Relaxed structures: Pt4Zn3Al

In Pt4Zn3Al, one Zn atom in 12 (next to 4 Al and 8 Pt) was replaced by Li or In. All runs used one cell of 32 atoms, in which the atoms and the lattice relaxed.

Pt4Zn3Al (C2/m), relaxed in PBEsol (VASP):
{"group": "C2/m", "cell": {"a": 5.655, "b": 5.658, "c": 7.558, "beta": 111.86}, "sites": [["Al", "2b", 0, 0.5, 0], ["Pt", "8j", 0.1278, 0.25, 0.7551], ["Zn", "2a", 0, 0, 0], ["Zn", "4i", 0.2485, 0, 0.4973]]}

Pt4Zn3Al (C2/m), relaxed in SOGGA (VASP):
{"group": "C2/m", "cell": {"a": 5.633, "b": 5.636, "c": 7.536, "beta": 111.85}, "sites": [["Al", "2b", 0, 0.5, 0], ["Pt", "8j", 0.1275, 0.25, 0.7546], ["Zn", "2a", 0, 0, 0], ["Zn", "4i", 0.2486, 0, 0.4975]]}

Pt4Zn3Al (C2/m), relaxed in r2SCAN (VASP):
{"group": "C2/m", "cell": {"a": 5.693, "b": 5.695, "c": 7.564, "beta": 111.98}, "sites": [["Al", "2b", 0, 0.5, 0], ["Pt", "8j", 0.1282, 0.2501, 0.756], ["Zn", "2a", 0, 0, 0], ["Zn", "4i", 0.2478, 0, 0.4969]]}

Pt4Zn3Al (C2/m), relaxed in mBEEF (VASP):
{"group": "C2/m", "cell": {"a": 5.613, "b": 5.62, "c": 7.542, "beta": 111.75}, "sites": [["Al", "2b", 0, 0.5, 0], ["Pt", "8j", 0.1286, 0.2501, 0.7566], ["Zn", "2a", 0, 0, 0], ["Zn", "4i", 0.2496, 0, 0.4994]]}

Li substituting for Zn (next to 4 Al and 8 Pt) in Pt4Zn3Al (C2/m), 1 in 12, relaxed in PBEsol (VASP):
{"group": "C2/m", "cell": {"a": 11.31, "b": 11.313, "c": 7.523, "beta": 112.05}, "sites": [["Al", "4g", 0, 0.2464, 0], ["Al", "4i", 0.2464, 0, 0.0001], ["Li", "2a", 0, 0, 0], ["Pt", "8j", 0.0635, 0.1245, 0.7553], ["Pt", "8j", 0.0639, 0.3749, 0.7562], ["Pt", "8j", 0.1857, 0.1246, 0.2445], ["Pt", "8j", 0.1861, 0.3751, 0.2441], ["Zn", "2b", 0, 0.5, 0], ["Zn", "4e", 0.25, 0.25, 0], ["Zn", "4i", 0.1239, 0, 0.4954], ["Zn", "4i", 0.1242, 0.5, 0.4975], ["Zn", "8j", 0.1257, 0.2502, 0.5028]]}

Li substituting for Zn (next to 4 Al and 8 Pt) in Pt4Zn3Al (C2/m), 1 in 12, relaxed in SOGGA (VASP):
{"group": "C2/m", "cell": {"a": 11.267, "b": 11.27, "c": 7.496, "beta": 112.04}, "sites": [["Al", "4g", 0, 0.2467, 0], ["Al", "4i", 0.2466, 0, 0.0001], ["Li", "2a", 0, 0, 0], ["Pt", "8j", 0.0634, 0.1245, 0.7549], ["Pt", "8j", 0.0638, 0.3749, 0.7556], ["Pt", "8j", 0.1858, 0.1246, 0.245], ["Pt", "8j", 0.1863, 0.3751, 0.2446], ["Zn", "2b", 0, 0.5, 0], ["Zn", "4e", 0.25, 0.25, 0], ["Zn", "4i", 0.124, 0, 0.4958], ["Zn", "4i", 0.1243, 0.5, 0.4977], ["Zn", "8j", 0.1256, 0.2501, 0.5027]]}

In substituting for Zn (next to 4 Al and 8 Pt) in Pt4Zn3Al (C2/m), 1 in 12, relaxed in PBEsol (VASP):
{"group": "C2/m", "cell": {"a": 11.346, "b": 11.347, "c": 7.629, "beta": 111.73}, "sites": [["Al", "4g", 0, 0.2554, 0], ["Al", "4i", 0.2448, 0.5, 0.0004], ["In", "2a", 0, 0, 0], ["Pt", "8j", 0.0638, 0.3753, 0.7551], ["Pt", "8j", 0.0646, 0.1271, 0.749], ["Pt", "8j", 0.1861, 0.3753, 0.2454], ["Pt", "8j", 0.19, 0.127, 0.2506], ["Zn", "2b", 0, 0.5, 0], ["Zn", "4e", 0.25, 0.25, 0], ["Zn", "4i", 0.1232, 0.5, 0.4958], ["Zn", "4i", 0.1247, 0, 0.4964], ["Zn", "8j", 0.1251, 0.2507, 0.5004]]}

In substituting for Zn (next to 4 Al and 8 Pt) in Pt4Zn3Al (C2/m), 1 in 12, relaxed in SOGGA (VASP):
{"group": "C2/m", "cell": {"a": 11.303, "b": 11.304, "c": 7.604, "beta": 111.74}, "sites": [["Al", "4g", 0, 0.2552, 0], ["Al", "4i", 0.2449, 0.5, 0.0004], ["In", "2a", 0, 0, 0], ["Pt", "8j", 0.0636, 0.3753, 0.7545], ["Pt", "8j", 0.0645, 0.1271, 0.7485], ["Pt", "8j", 0.1863, 0.3753, 0.2461], ["Pt", "8j", 0.19, 0.127, 0.251], ["Zn", "2b", 0, 0.5, 0], ["Zn", "4e", 0.25, 0.25, 0], ["Zn", "4i", 0.1233, 0.5, 0.4961], ["Zn", "4i", 0.1248, 0, 0.4966], ["Zn", "8j", 0.1251, 0.2507, 0.5003]]}

In substituting for Zn (next to 4 Al and 8 Pt) in Pt4Zn3Al (C2/m), 1 in 12, relaxed in r2SCAN (VASP):
{"group": "C2/m", "cell": {"a": 11.417, "b": 11.417, "c": 7.642, "beta": 111.81}, "sites": [["Al", "4g", 0, 0.2554, 0], ["Al", "4i", 0.2447, 0.5, 0.0003], ["In", "2a", 0, 0, 0], ["Pt", "8j", 0.064, 0.3753, 0.7559], ["Pt", "8j", 0.0649, 0.1273, 0.7495], ["Pt", "8j", 0.1858, 0.3753, 0.2442], ["Pt", "8j", 0.1899, 0.127, 0.25], ["Zn", "2b", 0, 0.5, 0], ["Zn", "4e", 0.25, 0.25, 0], ["Zn", "4i", 0.1231, 0.5, 0.4952], ["Zn", "4i", 0.1242, 0, 0.496], ["Zn", "8j", 0.1255, 0.2507, 0.5004]]}
